Computed properties of Y5Sc3Sb8 (R-3m)

The starting structure is a calculated one from the Alexandria database (agm005711362).

Method
We optimised the atoms and lattice with plane-wave r2SCAN in VASP, keeping the symmetry. For comparison we relaxed it with PBEsol (VASP) and the machine-learned potential MACE-MPA-0.

Computing times, on virtual CPUs of a shared Intel Xeon server
Method | k-points | One run
r2SCAN (VASP) | 5×5×5 | not given
r2SCAN (GPAW) | 5×5×5 | 70 min on 8 CPUs
PBEsol (VASP) | 5×5×5 | not given
v2-sregTM (VASP) | 5×5×5 | not given
HSE06 (VASP) | 3×3×3 | not given
MACE-MPA-0 | n/a | under 1 s on 1 CPU
One run is the wall time to compute the 16-atom cell from scratch, at fixed geometry with those k-points, plus any analysis of its bands, orbitals and charges, which differs between methods.

Structure
{"space_group": "R-3m (No. 166, hexagonal axes)", "abc_angstrom": [8.623, 8.623, 21.101], "angles": [90, 90, 120], "sites": [["Sc", "9e", 0, 0.5, 0], ["Y", "3a", 0, 0, 0], ["Y", "3b", 0, 0, 0.5], ["Y", "9d", 0, 0.5, 0.5], ["Sb", "6c", 0, 0, 0.2548], ["Sb", "18h", 0.1699, 0.3398, 0.0801]]}

Y has 6 Sb at 3.05 to 3.11 Å; Sc has 6 Sb at 2.99 Å.

Stability
At 0 K, MACE-MPA-0 finds no imaginary vibration at the zone centre.

Properties
Formation energy (eV/atom): r2SCAN gives −1.290, PBEsol gives −1.103, MACE-MPA-0 gives −1.070
Volume per atom (Å³): r2SCAN gives 28.31, PBEsol gives 27.07, MACE-MPA-0 gives 28.32
Bulk modulus (GPa): MACE-MPA-0 gives 61

It has no band gap in r2SCAN.